Relaxed structures: Cu2B2SSe3

The S and Se atoms of Cu2B2SSe3 were arranged in different patterns on the sites that they share. All patterns used one cell of 16 atoms with 8 of these sites, and the atoms and the lattice relaxed.

Cu2B2SSe3 (P1), C2 order with 50% unlike pairs, relaxed in HSE06 (VASP):
16
Lattice="-5.327 -2.6502 0.031 -2.8999 2.6506 -4.5697 2.428 -5.3018 -4.6014" pbc="T T T"
Cu -2.069 -2.656 -8.499
Se -3.863 -4.07 -7.782
B -5.433 -2.771 -7.391
S -1.687 -1.092 -6.87
B -3.265 -5.422 -6.319
B -3.266 -0.121 -6.319
Se 0.491 -4.071 -5.96
Se -4.837 -1.42 -5.928
Cu -1.299 -2.656 -5.241
Se -2.9 -4.358 -4.571
Se -2.9 0.944 -4.571
Cu -4.497 -2.655 -3.898
Se -0.964 -1.419 -3.212
B -2.534 -0.12 -2.821
S -4.114 -1.091 -2.269
Cu -3.727 -2.655 -0.64

Cu2B2SSe3 (started in P1), C2 order with 50% unlike pairs, relaxed in PBEsol (Quantum ESPRESSO) (doubtful: it relaxed to a cell whose proportions differ from the given one's by over 8%):
{"group": "C2", "cell": {"a": 10.688, "b": 5.217, "c": 5.113, "beta": 117.66}, "sites": [["B", "4c", 0.1215, 0.4769, 0.3823], ["Cu", "4c", 0.1159, 0.9991, 0.8521], ["S", "2b", 0, 0.2881, 0.5], ["Se", "2a", 0, 0.6852, 0], ["Se", "4c", 0.2493, 0.2322, 0.2909]]}

Cu2B2SSe3 (P1), C2 order with 50% unlike pairs, relaxed in r2SCAN (VASP):
16
Lattice="-5.3683 -2.6329 -0.0039 -2.9514 2.6313 -4.5715 2.4159 -5.2652 -4.5693" pbc="T T T"
Cu -2.145 -2.637 -8.467
Se -3.935 -4.045 -7.806
B -5.524 -2.755 -7.4
S -1.743 -1.109 -6.855
B -3.332 -5.386 -6.319
B -3.332 -0.122 -6.318
Se 0.448 -4.045 -5.91
Se -4.92 -1.413 -5.913
Cu -1.343 -2.641 -5.244
Se -2.953 -4.298 -4.573
Se -2.953 0.967 -4.572
Cu -4.561 -2.637 -3.898
Se -0.983 -1.412 -3.233
B -2.572 -0.122 -2.827
S -4.159 -1.108 -2.287
Cu -3.759 -2.641 -0.675

Cu2B2SSe3 (C2), C2 order with 42% unlike pairs, relaxed in HSE06 (VASP):
{"group": "C2", "cell": {"a": 7.431, "b": 9.401, "c": 7.431, "beta": 91.1}, "sites": [["B", "2a", 0, 0.5227, 0], ["B", "2b", 0, 0.0121, 0.5], ["B", "4c", 0.2438, 0.76, 0.2459], ["Cu", "2a", 0, 0.0156, 0], ["Cu", "2b", 0, 0.5264, 0.5], ["Cu", "4c", 0.235, 0.7557, 0.7487], ["S", "4c", 0.0324, 0.6383, 0.2171], ["Se", "4c", 0.0255, 0.1393, 0.724], ["Se", "4c", 0.2252, 0.3893, 0.9774], ["Se", "4c", 0.2255, 0.8874, 0.4736]]}

Cu2B2SSe3 (C2), C2 order with 42% unlike pairs, relaxed in PBEsol (Quantum ESPRESSO) (doubtful: it relaxed to a cell whose proportions differ from the given one's by over 8%):
{"group": "C2", "cell": {"a": 7.309, "b": 9.475, "c": 7.302, "beta": 91.17}, "sites": [["B", "2a", 0, 0.5225, 0], ["B", "2b", 0, 0.0119, 0.5], ["B", "4c", 0.2441, 0.7602, 0.2464], ["Cu", "2a", 0, 0.015, 0], ["Cu", "2b", 0, 0.5297, 0.5], ["Cu", "4c", 0.233, 0.7541, 0.7473], ["S", "4c", 0.03, 0.6382, 0.2212], ["Se", "4c", 0.0215, 0.1396, 0.727], ["Se", "4c", 0.2282, 0.3886, 0.9814], ["Se", "4c", 0.2296, 0.8883, 0.4771]]}

Cu2B2SSe3 (C2), C2 order with 42% unlike pairs, relaxed in r2SCAN (VASP):
{"group": "C2", "cell": {"a": 7.381, "b": 9.502, "c": 7.377, "beta": 91.09}, "sites": [["B", "2a", 0, 0.5226, 0], ["B", "2b", 0, 0.0121, 0.5], ["B", "4c", 0.244, 0.76, 0.2462], ["Cu", "2a", 0, 0.015, 0], ["Cu", "2b", 0, 0.5282, 0.5], ["Cu", "4c", 0.2336, 0.7548, 0.7479], ["S", "4c", 0.0303, 0.6384, 0.22], ["Se", "4c", 0.0227, 0.1394, 0.7265], ["Se", "4c", 0.2277, 0.3889, 0.9802], ["Se", "4c", 0.2282, 0.888, 0.4763]]}

Cu2B2SSe3 (Pc), relaxed in PBEsol (Quantum ESPRESSO) (doubtful: it relaxed to a cell whose proportions differ from the given one's by over 8%):
{"group": "Pc", "cell": {"a": 6.01, "b": 7.307, "c": 5.944, "beta": 104.67}, "sites": [["B", "2a", 0.4828, 0.386, 0.7245], ["B", "2a", 0.9811, 0.1261, 0.7253], ["Cu", "2a", 0.0133, 0.3745, 0.2365], ["Cu", "2a", 0.4723, 0.1401, 0.235], ["S", "2a", 0.3897, 0.4053, 0.3838], ["Se", "2a", 0.3361, 0.1496, 0.8273], ["Se", "2a", 0.8394, 0.3565, 0.8319], ["Se", "2a", 0.8767, 0.1055, 0.3699]]}

Cu2B2SSe3 (Pc), relaxed in r2SCAN (VASP):
{"group": "Pc", "cell": {"a": 6.045, "b": 7.38, "c": 5.976, "beta": 104.28}, "sites": [["B", "2a", 0.4827, 0.3861, 0.7245], ["B", "2a", 0.9813, 0.1263, 0.7254], ["Cu", "2a", 0.0127, 0.3748, 0.2367], ["Cu", "2a", 0.4731, 0.1395, 0.2349], ["S", "2a", 0.3902, 0.4057, 0.384], ["Se", "2a", 0.3353, 0.1508, 0.8267], ["Se", "2a", 0.8382, 0.3556, 0.8309], ["Se", "2a", 0.8781, 0.1046, 0.371]]}
